Relaxed structures: Ga3AlO6

The Al and Ga atoms of Ga3AlO6 were arranged in different patterns on the sites that they share. All patterns used one cell of 20 atoms with 8 of these sites, and the atoms and the lattice relaxed.

Ga3AlO6 (R-3), relaxed in PBE (VASP):
{"group": "R-3", "cell": {"a": 5.002, "c": 27.036}, "sites": [["Al", "6c", 0, 0, 0.4258], ["Ga", "6c", 0, 0, 0.0736], ["Ga", "6c", 0, 0, 0.1788], ["Ga", "6c", 0, 0, 0.3209], ["O", "18f", 0.0012, 0.703, 0.3761], ["O", "18f", 0.0123, 0.3165, 0.1245]]}

Ga3AlO6 (R32), R32 order with 50% unlike pairs, relaxed in PBE (VASP):
{"group": "R32", "cell": {"a": 5.003, "c": 27.032}, "sites": [["Al", "6c", 0, 0, 0.3019], ["Ga", "6c", 0, 0, 0.0513], ["Ga", "6c", 0, 0, 0.1972], ["Ga", "6c", 0, 0, 0.4459], ["O", "9d", 0, 0.3182, 0], ["O", "9e", 0, 0.3023, 0.5], ["O", "18f", 0.0008, 0.7028, 0.2518]]}

Ga3AlO6 (R32), R32 order with 38% unlike pairs, relaxed in PBE (VASP):
{"group": "R32", "cell": {"a": 5.002, "c": 27.03}, "sites": [["Al", "6c", 0, 0, 0.0508], ["Ga", "6c", 0, 0, 0.1974], ["Ga", "6c", 0, 0, 0.3028], ["Ga", "6c", 0, 0, 0.4461], ["O", "9d", 0, 0.7069, 0], ["O", "9e", 0, 0.6977, 0.5], ["O", "18f", 0.0125, 0.3166, 0.7489]]}
